Relaxed structures: Mn6IrNiN2

Hydrostatic pressure was applied to Mn6IrNiN2. The atoms and the lattice relaxed at each pressure.

Mn6IrNiN2 (P4/mmm), at 2.5 GPa, relaxed in LDA:
{"group": "P4/mmm", "cell": {"a": 3.648, "c": 7.286}, "sites": [["Ir", "1b", 0, 0, 0.5], ["Mn", "1c", 0.5, 0.5, 0], ["Mn", "1d", 0.5, 0.5, 0.5], ["Mn", "4i", 0, 0.5, 0.2508], ["N", "2h", 0.5, 0.5, 0.246], ["Ni", "1a", 0, 0, 0]]}

Mn6IrNiN2 (P4/mmm), at 5 GPa, relaxed in LDA:
{"group": "P4/mmm", "cell": {"a": 3.639, "c": 7.268}, "sites": [["Ir", "1b", 0, 0, 0.5], ["Mn", "1c", 0.5, 0.5, 0], ["Mn", "1d", 0.5, 0.5, 0.5], ["Mn", "4i", 0, 0.5, 0.2505], ["N", "2h", 0.5, 0.5, 0.2461], ["Ni", "1a", 0, 0, 0]]}

Mn6IrNiN2 (P4/mmm), at 10 GPa, relaxed in LDA:
{"group": "P4/mmm", "cell": {"a": 3.623, "c": 7.234}, "sites": [["Ir", "1b", 0, 0, 0.5], ["Mn", "1c", 0.5, 0.5, 0], ["Mn", "1d", 0.5, 0.5, 0.5], ["Mn", "4i", 0, 0.5, 0.25], ["N", "2h", 0.5, 0.5, 0.2462], ["Ni", "1a", 0, 0, 0]]}
